NaAgAu2F8 (I422)

NaAgAu2F8 was built from AgAuF4 (I4/mcm) by replacing 50% of the Ag by Na in an ordered pattern.

How was it computed?
The geometry is from PBEsol (Quantum ESPRESSO, 80 Ry cutoff) under symmetry constraints. Single-point runs followed with the hybrid HSE06 (VASP). Values from the machine-learned potential PET-MAD-S 1.6 follow a separate relaxation.

Computing times, on virtual CPUs of a shared server
Method | k-points | One run
PBEsol (Quantum ESPRESSO) | 6×6×6 | 2.6 min on 8 CPUs
LAK (VASP) | 6×6×6 | not given
HSE06 (VASP) | 3×3×3 | not given
PET-MAD-S 1.6 | n/a | under 1 s on 1 CPU
One run is the wall time to compute the 12-atom cell from scratch, at fixed geometry with those k-points, plus any analysis of its bands, orbitals and charges, which differs between methods.

Where are the atoms?
The crystal is tetragonal (I422). Its primitive cell in POSCAR format:
NaAgAu2F8
1.0
-2.8435 2.8435 5.2933
2.8435 -2.8435 5.2933
2.8435 2.8435 -5.2933
F Na Ag Au
8 1 1 2
Direct
0.7003 0.1985 0.1565
0.9562 0.458 0.1565
0.3015 0.7997 0.8435
0.7997 0.9562 0.4982
0.042 0.5438 0.8435
0.5438 0.7003 0.5018
0.1985 0.042 0.4982
0.458 0.3015 0.5018
0.75 0.75 0
0.25 0.25 0
0 0.5 0.5
0.5 0 0.5

What does the calculation predict?
Property | Method and value
Band gap (eV) | PBEsol gives 1.30, HSE06 gives 2.85
Formation energy (eV/atom) | PBEsol gives −1.436, PET-MAD-S 1.6 gives −1.608
Volume per atom (Å³) | PBEsol gives 14.27, PET-MAD-S 1.6 gives 14.32
Mean static permittivity | PBEsol gives 6.0
Bulk modulus (GPa) | PET-MAD-S 1.6 gives 44

In PBEsol the gap is nearly direct; the valence edge is mainly Ag d and F p; the conduction edge is mainly Au d and F p. In VASP, PBEsol gives a band gap of 1.19 eV.

What is known of its stability?
At 0 K, PBEsol finds no imaginary vibration at the zone centre.